Relaxed structures: Mn2Fe2CoNi3

Biaxial strain was applied to Mn2Fe2CoNi3 in the (001) plane. Positive strain is tensile. The atoms and the rest of the lattice relaxed, so that the only stress is the imposed one.

Mn2Fe2CoNi3 (P4mm), -1.5% biaxial strain in the (001) plane, spin-polarized, relaxed in PBEsol (VASP):
{"group": "P4mm", "cell": {"a": 2.396, "c": 14.352}, "sites": [["Co", "1b", 0.5, 0.5, 0.621], ["Fe", "1a", 0, 0, 0.2516], ["Fe", "1a", 0, 0, 0.7468], ["Mn", "1a", 0, 0, 0.5042], ["Mn", "1a", 0, 0, 0.9991], ["Ni", "1b", 0.5, 0.5, 0.1235], ["Ni", "1b", 0.5, 0.5, 0.3791], ["Ni", "1b", 0.5, 0.5, 0.8746]]}

Mn2Fe2CoNi3 (P4mm), +1.5% biaxial strain in the (001) plane, spin-polarized, relaxed in PBEsol (VASP):
{"group": "P4mm", "cell": {"a": 2.469, "c": 13.948}, "sites": [["Co", "1b", 0.5, 0.5, 0.6204], ["Fe", "1a", 0, 0, 0.2518], ["Fe", "1a", 0, 0, 0.7463], ["Mn", "1a", 0, 0, 0.5049], ["Mn", "1a", 0, 0, 0.999], ["Ni", "1b", 0.5, 0.5, 0.1247], ["Ni", "1b", 0.5, 0.5, 0.379], ["Ni", "1b", 0.5, 0.5, 0.8739]]}

Mn2Fe2CoNi3 (P4mm), +3% biaxial strain in the (001) plane, spin-polarized, relaxed in PBEsol (VASP):
{"group": "P4mm", "cell": {"a": 2.506, "c": 13.748}, "sites": [["Co", "1b", 0.5, 0.5, 0.6202], ["Fe", "1a", 0, 0, 0.252], ["Fe", "1a", 0, 0, 0.7462], ["Mn", "1a", 0, 0, 0.505], ["Mn", "1a", 0, 0, 0.999], ["Ni", "1b", 0.5, 0.5, 0.1252], ["Ni", "1b", 0.5, 0.5, 0.379], ["Ni", "1b", 0.5, 0.5, 0.8734]]}

Mn2Fe2CoNi3 (P4mm), +3% biaxial strain in the (001) plane, other dimensions held, spin-polarized, relaxed in PBEsol (VASP):
{"group": "P4mm", "cell": {"a": 2.506, "c": 14.136}, "sites": [["Co", "1b", 0.5, 0.5, 0.6192], ["Fe", "1a", 0, 0, 0.2521], ["Fe", "1a", 0, 0, 0.7459], ["Mn", "1a", 0, 0, 0.5054], ["Mn", "1a", 0, 0, 0.999], ["Ni", "1b", 0.5, 0.5, 0.1252], ["Ni", "1b", 0.5, 0.5, 0.3798], ["Ni", "1b", 0.5, 0.5, 0.8734]]}
